Computed properties of Pb2SnSiP4 (I-4)

Pb2SnSiP4 was modelled from Zn2SnSiP4 (I-4) by replacing Zn by Pb.

Method
The geometry is from r2SCAN (our DFT code, 500 eV cutoff) under symmetry constraints. Values from the hybrid HSE06 (our DFT code) and PBEsol (our DFT code) follow a separate relaxation.

Computing times, on virtual CPUs of a shared AMD EPYC server
Method | k-points | One run
r2SCAN (our DFT code) | 10×10×10 | 4 min on 1 CPU
PBEsol (our DFT code) | 10×10×10 | 2.3 min on 1 CPU
SCAN+rVV10 (VASP) | 10×10×10 | not given
r2SCAN+rVV10 (our DFT code) | 10×10×10 | 2 min on 1 CPU
HSE06 (our DFT code) | 10×10×10 | 2.8 min on 16 CPUs
One run is the wall time to compute the 8-atom cell from scratch, at fixed geometry with those k-points, plus any analysis of its bands, orbitals and charges, which differs between methods.

The cell's proportions changed by 67% as it relaxed. A machine-learned potential finds that this structure, once disturbed, distorts and gains at least 48 meV per atom. Spin-orbit coupling is left out of the properties listed below, though the crystal holds Pb. The formation energy's elemental references include orthorhombic P.

Properties
Property | r2SCAN | HSE06 | PBEsol
Band gap (eV) | 0.25 | 0.42 | 0.25
Formation energy (eV/atom) | 0.017 | 0.065 | 0.066
Volume per atom (Å³) | 25.05 | 24.83 | 23.80
Harmonic-mean electron mass (m_e) | n/a | 0.287 | n/a
Harmonic-mean hole mass (m_e) | n/a | 0.43 | n/a
Highest TO phonon at Γ (cm⁻¹) | n/a | 476 | 467

Hartree-Fock+SOC in our DFT code has no result, as it relaxes the crystal to another structure. Hartree-Fock in the program VASP has no result, as it failed a test of convergence.

Stability
At 0 K, r2SCAN finds it unstable against strain, though HSE06 finds no imaginary vibration at the zone centre.

Structure
data_Pb2SnSiP4
_symmetry_space_group_name_H-M 'I-4'
_symmetry_Int_Tables_number 82
_cell_length_a 6.822
_cell_length_b 6.822
_cell_length_c 8.611
_cell_angle_alpha 90
_cell_angle_beta 90
_cell_angle_gamma 90
loop_
_atom_site_label
_atom_site_fract_x
_atom_site_fract_y
_atom_site_fract_z
Si1 0 0.5 0.25
P1 0.2303 0.3152 0.1352
Pb1 0 0 0
Pb2 0.5 0 0.25
Sn1 0 0 0.5

Si has 4 P at 2.24 Å; Sn has 4 P at 2.52 Å.